Trigonal In4GaPSb4 from first principles

This crystal was built from In4GaAsSb4 (R3m; itself made from InSb by substitution) by replacing As by P.

How was it computed?
r2SCAN: meta-GGA DFT (our DFT code), gave the structure
PBEsol: plane-wave DFT (our DFT code), relaxed for itself
PET-MAD-S 1.6: machine-learned potential, relaxed for itself

Computing times, on virtual CPUs of a shared AMD EPYC server
Method | k-points | One run
r2SCAN (our DFT code) | 7×7×7 | 2.5 min on 1 CPU
PBEsol (our DFT code) | 7×7×7 | 1.7 min on 1 CPU
rMS-RPBEl (VASP) | 7×7×7 | not given
revTPSS (VASP) | 7×7×7 | not given
HSE06 (our DFT code) | 7×7×7 | 3.1 min on 16 CPUs
PET-MAD-S 1.6 | n/a | under 1 s on 1 CPU
One run is the wall time to compute the 10-atom cell from scratch, at fixed geometry with those k-points, plus any analysis of its bands, orbitals and charges, which differs between methods.

The formation energy's elemental references include orthorhombic P. The hardness isn't simulated, but is estimated as 0.151 times the shear modulus, by Teter's empirical rule. In tests on known covalent crystals, that was typically within 20% of the measured hardness, and at times 50% off. It leaves out the hardening of real samples by alloying, dopants and other defects.

Where are the atoms?
data_In4GaPSb4
_symmetry_space_group_name_H-M 'R3m'
_symmetry_Int_Tables_number 160
_cell_length_a 4.485
_cell_length_b 4.485
_cell_length_c 55.078
_cell_angle_alpha 90
_cell_angle_beta 90
_cell_angle_gamma 120
loop_
_atom_site_label
_atom_site_fract_x
_atom_site_fract_y
_atom_site_fract_z
Ga1 0 0 0.5979
P1 0 0 0.1511
In1 0 0 0.9978
In2 0 0 0.1977
In3 0 0 0.8049
In4 0 0 0.4012
Sb1 0 0 0.9463
Sb2 0 0 0.5498
Sb3 0 0 0.7533
Sb4 0 0 0.35

What is known of its stability?
At 0 K, r2SCAN finds no imaginary vibration at the zone centre.

What does the calculation predict?
Formation energy (eV/atom): r2SCAN gives −0.224, PBEsol gives −0.072, PET-MAD-S 1.6 gives −0.224
Volume per atom (Å³): r2SCAN gives 31.99, PBEsol gives 31.48, PET-MAD-S 1.6 gives 31.82
Bulk modulus (GPa): PBEsol gives 47, PET-MAD-S 1.6 gives 47
Vickers hardness estimate (GPa): PBEsol gives 3.5, PET-MAD-S 1.6 gives 3.4

It has no band gap in r2SCAN. It has none in HSE06 either.